Trigonal CdHfSb2 from first principles

CdHfSb2 was built from CdZrSb2 (P3m1; itself made from InN by substitution) by replacing Zr by Hf.

The geometry is from PBE (VASP, 450 eV cutoff) under symmetry constraints. Single-point runs followed with the hybrid HSEsol (VASP). Values from the machine-learned potential MACE-MPA-0 follow a separate relaxation.

Computing times, on virtual CPUs of a shared server
Method | k-points | Work | Runs | Total CPU time
PBE (VASP) | 10×10×7 | 6 cells of 4 atoms, relaxed | 46 | 52 min
SCAN (VASP) | 10×10×7 | 6 cells of 4 atoms, fixed geometry | 20 | 56 min
HSEsol (VASP) | 6×6×4 | 2 cells of 4 atoms, fixed geometry | 2 | 96 min
This crystal was computed as one of a series. A total includes any relaxation, mostly from another method's geometry, and further runs for band edges, spin states, other properties or references, whose cells and meshes can differ.

The HSEsol k-mesh misses a band edge, which was reached by a step of 0.11 eV along the PBE bands.

The crystal is trigonal (P3m1). Its primitive cell in extended XYZ format, in Å:
4
Lattice="4.7056 0 0 -2.3528 -4.0752 0 0 0 -6.3448" pbc="T T T"
Hf 0 0 -4.177
Cd 0 -2.717 -6.082
Sb 0 0 -0.722
Sb 0 -2.717 -3.231

Property | PBE | HSEsol | MACE-MPA-0
Band gap (eV) | 0.17 | 0.37 | n/a
Formation energy (eV/atom) | −0.023 | n/a | −0.005
Volume per atom (Å³) | 30.42 | n/a | 30.99

At 0 K, MACE-MPA-0 finds almost no stiffness against one strain.